Relaxed structures: Sr2MgWO6

The crystal structure of Sr2MgWO6 was changed from P4/mbm to I4/m or Fm-3m. The composition was held, and the atoms and the lattice relaxed within each structure's symmetry.

Sr2MgWO6 (I4/m), relaxed in PBEsol (GPAW):
{"group": "I4/m", "cell": {"a": 5.554, "c": 7.969}, "sites": [["Mg", "2a", 0, 0, 0], ["O", "4e", 0, 0, 0.2586], ["O", "8h", 0.2007, 0.7187, 0.5], ["Sr", "4d", 0, 0.5, 0.25], ["W", "2b", 0, 0, 0.5]]}

Sr2MgWO6 (Fm-3m), unstable to distortion according to a learned potential, relaxed in PBE (CP2K):
{"group": "Fm-3m", "cell": {"a": 8.01}, "sites": [["Mg", "4b", 0, 0, 0.5], ["O", "24e", 0, 0, 0.2399], ["Sr", "8c", 0.25, 0.25, 0.25], ["W", "4a", 0, 0, 0]]}
